Relaxed structures: UWC2

Films of UWC2 with (001) faces were cut to different thicknesses. Each has the bulk's composition, and bare surfaces. Indices refer to the conventional cell of the ordered crystal (Pnma). The in-plane lattice was held at the bulk's, and all atoms relaxed.

UWC2 (Pnma), relaxed in r2SCAN:
{"group": "Pnma", "cell": {"a": 5.629, "b": 3.223, "c": 11.02}, "sites": [["C", "4c", 0.1629, 0.25, 0.7556], ["C", "4c", 0.2496, 0.25, 0.4922], ["U", "4c", 0.0794, 0.25, 0.142], ["W", "4c", 0.078, 0.75, 0.3982]]}

UWC2 (Pnma), relaxed in PBEsol:
{"group": "Pnma", "cell": {"a": 5.59, "b": 3.185, "c": 10.988}, "sites": [["C", "4c", 0.1646, 0.25, 0.7548], ["C", "4c", 0.2495, 0.25, 0.4925], ["U", "4c", 0.0798, 0.25, 0.1416], ["W", "4c", 0.0786, 0.75, 0.3975]]}

UWC2 (Pnma), relaxed in r2SCAN+D3(BJ):
{"group": "Pnma", "cell": {"a": 5.613, "b": 3.208, "c": 10.993}, "sites": [["C", "4c", 0.1633, 0.25, 0.7554], ["C", "4c", 0.2498, 0.75, 0.9923], ["U", "4c", 0.0795, 0.25, 0.142], ["W", "4c", 0.0778, 0.75, 0.3981]]}

The (001) surface of UWC2 (Pnma), 5.5 Å film, relaxed in r2SCAN:
8
Lattice="5.6286 0 0 0 3.2241 0 0 0 18.3293" pbc="T T F"
C 4.29 2.418 6.766
W 5.086 0.806 7.614
U 2.367 2.418 7.928
C 0.96 0.806 9.173
C 3.774 0.806 9.156
U 5.181 2.418 10.401
W 2.272 0.806 10.715
C 1.476 2.418 11.564

The (001) surface of UWC2 (Pnma), 5.5 Å film, relaxed in PBEsol:
8
Lattice="5.59 0 0 0 3.1852 0 0 0 18.3293" pbc="T T F"
C 4.248 2.389 6.76
W 5.062 0.796 7.622
U 2.355 2.389 7.951
C 0.951 0.796 9.179
C 3.746 0.796 9.15
U 5.15 2.389 10.378
W 2.267 0.796 10.708
C 1.453 2.389 11.569

The (001) surface of UWC2 (Pnma), 5.5 Å film, relaxed in r2SCAN+D3(BJ):
8
Lattice="5.6131 0 0 0 3.2083 0 0 0 18.3293" pbc="T T F"
C 4.275 2.406 6.758
W 5.078 0.802 7.608
U 2.356 2.406 7.929
C 0.959 0.802 9.178
C 3.766 0.802 9.151
U 5.163 2.406 10.4
W 2.271 0.802 10.721
C 1.468 2.406 11.571

The (001) surface of UWC2 (Pnma), 11.0 Å film, relaxed in r2SCAN:
16
Lattice="5.6286 0 0 0 3.2241 0 0 0 23.8232" pbc="T T F"
C 4.281 2.418 6.755
W 5.088 0.806 7.584
U 2.343 2.418 7.96
C 3.724 0.806 9.076
C 0.953 0.806 9.153
U 5.193 2.418 10.357
W 2.373 0.806 10.793
C 1.418 2.418 11.823
C 4.211 0.806 12
W 3.256 2.418 13.031
U 0.436 0.806 13.466
C 1.905 2.418 14.748
C 4.676 2.418 14.67
U 3.285 0.806 15.863
W 0.54 2.418 16.239
C 1.347 0.806 17.068

The (001) surface of UWC2 (Pnma), 11.0 Å film, relaxed in PBEsol:
16
Lattice="5.59 0 0 0 3.1852 0 0 0 23.8232" pbc="T T F"
C 4.24 2.389 6.764
W 5.064 0.796 7.608
U 2.332 2.389 7.98
C 3.702 0.796 9.09
C 0.957 0.796 9.162
U 5.151 2.389 10.364
W 2.351 0.796 10.79
C 1.406 2.389 11.831
C 4.184 0.796 11.992
W 3.239 2.389 13.033
U 0.439 0.796 13.459
C 1.888 2.389 14.733
C 4.633 2.389 14.662
U 3.258 0.796 15.843
W 0.526 2.389 16.216
C 1.35 0.796 17.059

The (001) surface of UWC2 (Pnma), 11.0 Å film, relaxed in r2SCAN+D3(BJ):
16
Lattice="5.6131 0 0 0 3.2083 0 0 0 23.8232" pbc="T T F"
C 4.264 2.406 6.75
W 5.078 0.802 7.583
U 2.333 2.406 7.963
C 3.716 0.802 9.077
C 0.951 0.802 9.157
U 5.177 2.406 10.359
W 2.367 0.802 10.793
C 1.411 2.406 11.824
C 4.202 0.802 11.999
W 3.246 2.406 13.03
U 0.436 0.802 13.465
C 1.898 2.406 14.746
C 4.662 2.406 14.666
U 3.28 0.802 15.861
W 0.536 2.406 16.24
C 1.349 0.802 17.073

The (001) surface of UWC2 (Pnma), 16.5 Å film, relaxed in r2SCAN:
24
Lattice="5.6286 0 0 0 3.2241 0 0 0 29.3172" pbc="T T F"
C 4.282 2.418 6.745
W 5.09 0.806 7.575
U 2.344 2.418 7.95
C 0.955 0.806 9.143
C 3.725 0.806 9.065
U 5.197 2.418 10.355
W 2.375 0.806 10.782
C 1.421 2.418 11.815
C 4.222 0.806 11.989
W 3.256 2.418 13.022
U 0.451 0.806 13.477
C 4.712 2.418 14.599
C 1.898 2.418 14.718
U 3.266 0.806 15.841
W 0.442 2.418 16.295
C 1.408 0.806 17.328
C 4.236 2.418 17.502
W 5.189 0.806 18.536
U 2.383 2.418 18.963
C 3.769 0.806 20.174
C 0.911 0.806 20.253
U 5.158 2.418 21.367
W 2.276 0.806 21.743
C 1.468 2.418 22.572

The (001) surface of UWC2 (Pnma), 16.5 Å film, relaxed in PBEsol:
24
Lattice="5.59 0 0 0 3.1852 0 0 0 29.3172" pbc="T T F"
C 4.241 2.389 6.762
W 5.066 0.796 7.606
U 2.333 2.389 7.978
C 3.704 0.796 9.089
C 0.959 0.796 9.16
U 5.154 2.389 10.367
W 2.354 0.796 10.788
C 1.409 2.389 11.83
C 4.192 0.796 11.993
W 3.238 2.389 13.036
U 0.45 0.796 13.472
C 4.671 2.389 14.608
C 1.876 2.389 14.71
U 3.245 0.796 15.845
W 0.443 2.389 16.281
C 1.397 0.796 17.325
C 4.204 2.389 17.487
W 5.149 0.796 18.529
U 2.359 2.389 18.95
C 0.909 0.796 20.228
C 3.754 0.796 20.157
U 5.128 2.389 21.339
W 2.271 0.796 21.711
C 1.446 2.389 22.555

The (001) surface of UWC2 (Pnma), 16.5 Å film, relaxed in r2SCAN+D3(BJ):
24
Lattice="5.6131 0 0 0 3.2083 0 0 0 29.3172" pbc="T T F"
C 4.266 2.406 6.747
W 5.08 0.802 7.58
U 2.335 2.406 7.958
C 3.718 0.802 9.072
C 0.954 0.802 9.153
U 5.181 2.406 10.361
W 2.37 0.802 10.788
C 1.414 2.406 11.821
C 4.214 0.802 11.993
W 3.246 2.406 13.026
U 0.451 0.802 13.479
C 4.698 2.406 14.6
C 1.891 2.406 14.717
U 3.258 0.802 15.839
W 0.44 2.406 16.291
C 1.407 0.802 17.324
C 4.221 2.406 17.496
W 5.177 0.802 18.529
U 2.375 2.406 18.956
C 0.911 0.802 20.245
C 3.761 0.802 20.164
U 5.141 2.406 21.359
W 2.273 0.802 21.737
C 1.459 2.406 22.57
